Relaxed structures: HfZr3O8

One point defect at a time was put into HfZr3O8: O vacancy (site 1 of 6); O vacancy (site 2 of 6); O vacancy (site 4 of 6). The perfect cell has 24 atoms. Its lattice was held, and the atoms relaxed.

A neutral O vacancy (site 1 of 6) in HfZr3O8 (Pmm2), 24-atom cell, relaxed in PBE (VASP):
23
Lattice="-3.6149 0 -5.2671 3.6149 0 -5.2671 0 -7.2269 0" pbc="T T T"
Zr 0 -3.623 -10.526
O 0 -1.794 -8.946
Zr -1.745 -5.418 -7.936
Zr 1.745 -5.418 -7.936
Zr -1.8 -1.796 -7.877
Zr 1.8 -1.796 -7.877
O -1.775 -3.605 -6.881
O 1.775 -3.605 -6.881
O -1.816 -0.006 -6.871
O 1.816 -0.006 -6.871
O 0 -5.445 -6.354
O 0 -1.782 -6.26
Zr 0 -3.636 -5.29
Hf 0 -7.194 -5.223
O -1.852 -7.126 -4.254
O 1.852 -7.126 -4.254
O -1.81 -3.704 -4.237
O 1.81 -3.704 -4.237
O 0 -5.468 -3.654
O 0 -1.748 -3.678
O 0 -1.817 -1.055
O 0 -5.427 -0.887
Hf 0 -0.034 -0.033

A neutral O vacancy (site 2 of 6) in HfZr3O8 (Pmm2), 24-atom cell, relaxed in PBE (VASP):
23
Lattice="-3.6149 0 -5.2671 3.6149 0 -5.2671 0 -7.2269 0" pbc="T T T"
Zr 0 -3.629 -10.501
Hf 0 -0.017 -10.515
O 0 -5.347 -8.887
O 0 -1.807 -8.927
Zr -1.791 -1.815 -7.883
Zr 1.791 -1.815 -7.883
O -1.659 -7.212 -6.858
O 1.659 -7.212 -6.858
O -1.766 -3.66 -6.881
O 1.766 -3.66 -6.881
O 0 -1.854 -6.252
Zr 0 -3.757 -5.349
Hf 0 -0.038 -5.265
O -1.849 -7.191 -4.257
O 1.849 -7.191 -4.257
O -1.78 -3.563 -4.254
O 1.78 -3.563 -4.254
O 0 -5.438 -3.774
O 0 -1.586 -3.565
Zr -1.796 -5.45 -2.657
Zr 1.796 -5.45 -2.657
O 0 -5.468 -1.047
O 0 -1.799 -1

A neutral O vacancy (site 4 of 6) in HfZr3O8 (Pmm2), 24-atom cell, relaxed in PBE (VASP):
23
Lattice="-3.6149 0 -5.2671 3.6149 0 -5.2671 0 -7.2269 0" pbc="T T T"
O 0.019 -5.536 -8.933
O 0.019 -1.691 -8.933
Zr 1.807 -5.431 -7.895
Zr 1.807 -1.796 -7.895
O 1.807 0 -6.962
O -1.807 -3.613 -6.911
O 1.807 -3.613 -6.856
O -1.807 0 -6.789
O -0.019 -5.43 -6.28
O -0.019 -1.797 -6.28
Zr -0.004 -3.613 -5.301
Hf -3.552 0 -5.217
Hf -0.063 0 -5.217
O 1.807 0 -4.272
O -1.807 -3.613 -4.242
O 1.807 -3.613 -4.232
O -0.019 -5.536 -3.666
O -0.019 -1.691 -3.666
Zr 1.807 -5.453 -2.64
Zr 1.807 -1.774 -2.64
O 0.019 -5.43 -1.012
O 0.019 -1.797 -1.012
Zr 0.004 -3.613 -0.034
